Relaxed structures: TiRuSi

The amount of Al in TiRuSi was varied, by putting it in place of one Si atom in cells of 24 and 12 atoms. In each cell the atoms and the lattice relaxed.

Al substituting for Si in TiRuSi (Pnma), 12.5% Al, relaxed in PBE (VASP):
24
Lattice="-6.1109 4.0372 0.0037 6.1109 4.0372 -0.0037 0.0046 4.0372 -7.1625" pbc="T T T"
Ru -4.052 7.065 -6.752
Ru 2.034 7.065 -6.841
Si -1.62 7.065 -6.345
Si 4.391 7.065 -6.312
Ti 0.075 5.006 -5.803
Ti 0.075 9.124 -5.803
Ti 3.156 4.963 -4.953
Ti -2.955 5.13 -4.95
Si -4.767 7.065 -4.416
Al 1.422 7.065 -4.426
Ru -1.067 3.028 -3.976
Ru -1.073 7.065 -3.966
Ru 0.962 5.013 -3.162
Ru 0.962 9.118 -3.162
Si -1.38 5.046 -2.703
Si 4.731 5.047 -2.707
Ti -3.095 7.065 -2.198
Ti 3.056 7.065 -2.144
Ti -0.009 3.028 -1.406
Ti -0.038 7.065 -1.412
Si -4.423 5.029 -0.864
Si 1.688 5.064 -0.868
Ru -2.064 5.045 -0.389
Ru 4.047 5.048 -0.393

Al substituting for Si in TiRuSi (Pnma), 25% Al, relaxed in PBE (VASP):
12
Lattice="0 -4.0838 0 -6.0767 0 0.0332 0.0405 0 -7.1761" pbc="T T T"
Ru -4.008 -1.021 -6.802
Si -1.588 -1.021 -6.374
Ti -5.952 -3.063 -5.787
Ti -2.876 -3.063 -4.983
Al -4.676 -1.021 -4.373
Ru -1.147 -1.021 -3.969
Ru -5.146 -3.063 -3.104
Si -1.385 -3.063 -2.697
Ti -3.023 -1.021 -2.101
Ti -6.058 -1.021 -1.425
Si -4.391 -3.063 -0.832
Ru -2.045 -3.063 -0.377

Al substituting for Si in TiRuSi (Pnma), 25% Al, relaxed in r2SCAN (VASP):
12
Lattice="0 -4.0779 0 -6.0936 0 0.0295 0.0366 0 -7.1013" pbc="T T T"
Ru -4.011 -1.019 -6.734
Si -1.612 -1.019 -6.306
Ti -6.003 -3.058 -5.713
Ti -2.93 -3.058 -4.944
Al -4.707 -1.019 -4.33
Ru -1.132 -1.019 -3.926
Ru -5.151 -3.058 -3.075
Si -1.373 -3.058 -2.686
Ti -3.022 -1.019 -2.087
Ti -6.063 -1.019 -1.414
Si -4.387 -3.058 -0.813
Ru -2.043 -3.058 -0.373
